Relaxed structures: InI

In InI, every I atom was replaced by Cl or Br. Each began in the structure of InI, and the atoms and the lattice relaxed within its symmetry.

InBr (Cmcm), held on the lattice of InI, relaxed in r2SCAN (VASP):
{"group": "Cmcm", "cell": {"a": 4.88, "b": 12.887, "c": 4.818}, "sites": [["Br", "4c", 0, 0.1529, 0.75], ["In", "4c", 0, 0.3805, 0.75]]}
